Computed properties of VFe2PdPt5 (Fmm2)

VFe2PdPt5 was built from VFe2Pd6 (Fmmm) by replacing 83.3% of the Pd by Pt in an ordered pattern.

How was it computed?
Structure relaxed by r2SCAN in a DFT program. Relaxed separately: the machine-learned potential MACE-MPA-0.

Computing times, on virtual CPUs of a shared AMD EPYC server
Method | k-points | One run
r2SCAN | 10×10×10 | 3.4 min on 4 CPUs
MACE-MPA-0 | n/a | under 1 s on 1 CPU
PBEsol+DMFT (w2dynamics) | 10×10×10 | not given
One run is the wall time to compute the 9-atom cell from scratch, at fixed geometry with those k-points, plus any analysis of its bands, orbitals and charges, which differs between methods. DMFT's k-points and times are for primitive cells, which can have fewer atoms, and one run covers its bands and all the iterations of its loop.

r2SCAN tends to overstate a metal's moments. Bulk VFe2PdPt5 was computed with parallel spins. At its relaxed geometry under PBEsol, the lower of two antiparallel starts ends within 15 meV per magnetic atom, so the true order is left open.

Where are the atoms?
data_VFe2PdPt5
_symmetry_space_group_name_H-M 'Fmm2'
_symmetry_Int_Tables_number 42
_cell_length_a 3.881
_cell_length_b 11.685
_cell_length_c 11.427
_cell_angle_alpha 90
_cell_angle_beta 90
_cell_angle_gamma 90
loop_
_atom_site_label
_atom_site_fract_x
_atom_site_fract_y
_atom_site_fract_z
V1 0 0 0.9993
Fe1 0 0.3351 0.0001
Pt1 0 0 0.3437
Pd1 0 0 0.6594
Pt2 0 0.1661 0.1559
Pt3 0 0.3331 0.3428

What does the calculation predict?
Property | Method and value
Formation energy (eV/atom) | MACE-MPA-0 gives −0.336
Volume per atom (Å³) | MACE-MPA-0 gives 14.53
Bulk modulus (GPa) | MACE-MPA-0 gives 223

Dynamical mean-field theory (PBEsol+DMFT in w2dynamics; U = 6.6 eV and J = 0.82 eV on Fe d; U = 5.1 eV and J = 0.7 eV on Pd d; U = 4.9 eV and J = 0.64 eV on V d) describes the paramagnet at 600 K. Such results depend on U and J. The paramagnet is a bad metal, in which d electrons of Fe scatter too strongly to form quasiparticles, so it has no mass enhancement. It has unscreened d moments of up to 2.4 μB.

What is known of its stability?
At 0 K, MACE-MPA-0 finds no imaginary vibration in a supercell of 72 atoms. Its r2SCAN energy of mixing from VFe2Pd6 and VFe2Pt6 in the Fmmm structure is −5 meV/atom.